Trigonal HgB2SnO6 from first principles

The starting structure is a calculated one, made by putting other elements into a structure from the Materials Project or the Crystallography Open Database and relaxing it with the learned potential PET-OMat.

VASP relaxed the cell in r2SCAN, with PBE PAW potentials (B, O, Sn_d, Hg), a 520 eV cutoff, Gaussian smearing of 0.02 eV. A copy was also relaxed with the hybrid HSE06 (VASP) and PBEsol (VASP).

Computing times, on virtual CPUs of a shared Intel Xeon server
Method | k-points | One run
r2SCAN (VASP) | 7×7×7 | 2.7 min on 2 CPUs
PBEsol (VASP) | 7×7×7 | 2.6 min on 1 CPU
TPSS (VASP) | 7×7×7 | 4.7 min on 2 CPUs
SCAN+rVV10 (VASP) | 7×7×7 | 3.1 min on 2 CPUs
HSEsol (VASP) | 3×3×3 | 96 s on 8 CPUs
HSE06 (VASP) | 3×3×3 | 95 s on 16 CPUs
RPA@r2SCAN (VASP) | n/a | 88 min on 16 CPUs
One run is the wall time to compute the 10-atom cell from scratch, at fixed geometry with those k-points, plus any analysis of its bands, orbitals and charges, which differs between methods. Semilocal runs correct the energies, forces and stresses of HSEsol (VASP) and HSE06 (VASP) for a coarse k-mesh, and a single run's time leaves them out. The RPA's time for a cell covers about twenty starts of its program, on the primitive cell and several k-meshes, which count as one run.

Spin-orbit coupling is left out of the properties listed below, though the crystal holds Hg. The HSE06 k-mesh is coarse, which can put its gap about 0.05 eV off.

Property | Method and value
Band gap (eV) | r2SCAN gives 2.33, HSE06 gives 3.50, PBEsol gives 1.76
Formation energy (eV/atom) | r2SCAN gives −1.953, HSE06 gives −1.849, PBEsol gives −1.836
Volume per atom (Å³) | r2SCAN gives 11.10, HSE06 gives 11.09, PBEsol gives 11.07
Mean static permittivity | PBEsol gives 11.6
Bulk modulus (GPa) | r2SCAN gives 145, PBEsol gives 139
Harmonic-mean electron mass (m_e) | r2SCAN gives 0.440, HSE06 gives 0.451, PBEsol gives 0.413

In r2SCAN the gap is indirect; the valence edge is mainly O p; the conduction edge is mainly Hg s and O s.

At 0 K, PBEsol finds no imaginary vibration at the zone centre. The RPA's numerical error is about 5 meV per atom in a crystal with a clear gap and 15 in one without, or at times three times that, so it doesn't resolve smaller differences. In RPA@r2SCAN (VASP), at the r2SCAN geometry, this crystal's formation energy from the elements is −1.966 eV/atom.

The crystal is trigonal, R-3 (No. 148, hexagonal axes), with a = 4.909 Å, c = 15.959 Å. Its sites are B 6c (0, 0, 0.2405); O 18f (0.0335, 0.2958, 0.2419); Sn 3b (0, 0, 1/2); Hg 3a (0, 0, 0). Sn has 6 O at 2.06 Å; Hg has 6 O at 2.40 Å; B has 3 O at 1.38 Å.